Relaxed structures: In2Ga3Sb5

One point defect at a time was put into In2Ga3Sb5: Ga vacancy (site 2 of 2); In vacancy. The perfect cell has 30 atoms. Its lattice was held, and the atoms relaxed.

In2Ga3Sb5 (I-4m2), relaxed in r2SCAN:
{"group": "I-4m2", "cell": {"a": 4.455, "c": 31.562}, "sites": [["Ga", "2b", 0, 0, 0.5], ["Ga", "4e", 0, 0, 0.0948], ["In", "4e", 0, 0, 0.3039], ["Sb", "2c", 0, 0.5, 0.25], ["Sb", "4f", 0, 0.5, 0.0474], ["Sb", "4f", 0, 0.5, 0.6419]]}

A neutral Ga vacancy (site 2 of 2) in In2Ga3Sb5 (I-4m2), 30-atom cell, relaxed in r2SCAN:
{"group": "F222", "cell": {"a": 6.3, "b": 18.901, "c": 31.562}, "sites": [["Ga", "8h", 0.25, 0.25, 0.6616], ["Ga", "8i", 0.25, 0.0836, 0.75], ["Ga", "16k", 0.2448, 0.0867, 0.3419], ["In", "8h", 0.25, 0.25, 0.0552], ["In", "16k", 0.2494, 0.0832, 0.9448], ["Sb", "4a", 0, 0, 0], ["Sb", "8f", 0, 0.1664, 0.5], ["Sb", "8g", 0, 0, 0.2024], ["Sb", "8g", 0, 0, 0.3894], ["Sb", "16k", 0.0038, 0.1676, 0.8892], ["Sb", "16k", 0.0168, 0.1709, 0.2896]]}

A neutral Ga vacancy (site 2 of 2) in In2Ga3Sb5 (I-4m2), 30-atom cell, relaxed in PBEsol:
{"group": "F222", "cell": {"a": 6.277, "b": 18.834, "c": 31.374}, "sites": [["Ga", "8h", 0.25, 0.25, 0.163], ["Ga", "8i", 0.25, 0.0851, 0.25], ["Ga", "16k", 0.2438, 0.0877, 0.8412], ["In", "8h", 0.25, 0.25, 0.5555], ["In", "16k", 0.2497, 0.0829, 0.4445], ["Sb", "4b", 0, 0, 0.5], ["Sb", "8f", 0, 0.1663, 0], ["Sb", "8g", 0, 0, 0.1115], ["Sb", "8g", 0, 0, 0.2974], ["Sb", "16k", 0.0053, 0.1678, 0.3886], ["Sb", "16k", 0.0257, 0.174, 0.7874]]}

A neutral In vacancy in In2Ga3Sb5 (I-4m2), 30-atom cell, relaxed in r2SCAN:
29
Lattice="4.4549 -4.4549 0 -4.4549 -8.9099 0 2.2275 -2.2275 -15.7808" pbc="T T T"
Sb 2.223 -13.372 -14.288
Sb 2.232 -8.902 -14.288
Sb 2.227 -4.455 -14.294
Ga 2.227 -11.137 -12.751
Ga 2.233 -6.67 -12.762
Ga 2.222 -2.239 -12.762
Sb -0.018 -11.128 -11.26
Sb 0.018 -6.691 -11.26
Sb 4.455 -6.682 -11.245
In 0.115 -13.353 -9.487
In 0 -8.91 -9.46
In -0.115 -4.467 -9.487
Sb 2.227 -4.455 -7.882
Sb 2.183 -9.329 -7.697
Sb -2.183 -8.491 -7.697
In -2.098 -11.002 -6.23
In 2.098 -6.817 -6.23
Sb 0.331 -11.105 -4.617
Sb -0.331 -6.715 -4.617
Sb 0 -2.227 -4.533
Ga 0.023 -13.309 -3.093
Ga 0 -8.91 -3.091
Ga -0.023 -4.511 -3.093
Sb 2.227 -4.455 -1.567
Sb -2.223 -8.937 -1.532
Sb 2.223 -8.883 -1.532
Ga -2.227 -6.682 -0.038
Ga 2.231 -6.667 -0.028
Ga 2.224 -2.243 -0.028

A neutral In vacancy in In2Ga3Sb5 (I-4m2), 30-atom cell, relaxed in PBEsol:
29
Lattice="4.4389 -4.4389 0 -4.4395 -8.8783 0 2.2194 -2.2194 -15.6868" pbc="T T T"
Sb 2.211 -13.328 -14.202
Sb 2.227 -8.867 -14.202
Sb 2.219 -4.439 -14.207
Ga 2.219 -11.098 -12.661
Ga 2.229 -6.644 -12.669
Ga 2.209 -2.234 -12.669
Sb -0.02 -11.076 -11.162
Sb 0.019 -6.68 -11.162
Sb 4.439 -6.658 -11.139
In 0.146 -13.293 -9.396
In -0.147 -4.463 -9.396
In 0 -8.878 -9.339
Sb 2.219 -4.439 -7.828
Sb 2.171 -9.388 -7.559
Sb -2.171 -8.368 -7.559
In -2.082 -10.958 -6.188
In 2.082 -6.798 -6.188
Sb 0.42 -11.061 -4.681
Sb -0.421 -6.695 -4.681
Sb 0 -2.22 -4.521
Ga 0.029 -13.237 -3.114
Ga 0 -8.878 -3.137
Ga -0.03 -4.519 -3.114
Sb -2.204 -8.908 -1.555
Sb 2.203 -8.848 -1.555
Sb 2.219 -4.439 -1.594
Ga -2.22 -6.659 -0.054
Ga 2.226 -6.638 -0.043
Ga 2.212 -2.24 -0.043
